Relaxed structures: FeCoNi

One point defect at a time was put into FeCoNi: Co-on-Fe antisite; Co vacancy. The perfect cell has 27 atoms. Its lattice was held, and the atoms relaxed.

A neutral Co-on-Fe antisite in FeCoNi (I4mm), 27-atom cell, spin-polarized, relaxed in PBEsol:
{"group": "I4mm", "cell": {"a": 7.358, "c": 10.644}, "sites": [["Co", "2a", 0, 0, 0.333], ["Co", "2a", 0, 0, 0.6642], ["Co", "8c", 0.1665, 0.1665, 0.1651], ["Co", "8d", 0, 0.3333, 0.6649], ["Fe", "8c", 0.1662, 0.1662, 0.8337], ["Fe", "8d", 0, 0.3297, 0.3334], ["Ni", "2a", 0, 0, 0.0019], ["Ni", "8c", 0.1664, 0.1664, 0.5017], ["Ni", "8d", 0, 0.3334, 0.0014]]}

A neutral Co vacancy in FeCoNi (I4mm), 27-atom cell, spin-polarized, relaxed in PBEsol:
{"group": "I4mm", "cell": {"a": 7.358, "c": 10.644}, "sites": [["Co", "8c", 0.1679, 0.1679, 0.4965], ["Co", "8d", 0, 0.3338, 0.9984], ["Fe", "2a", 0, 0, 0.6687], ["Fe", "8c", 0.1663, 0.1663, 0.1658], ["Fe", "8d", 0, 0.3319, 0.6676], ["Ni", "2a", 0, 0, 0.3345], ["Ni", "8c", 0.1654, 0.1654, 0.8367], ["Ni", "8d", 0, 0.3331, 0.3348]]}
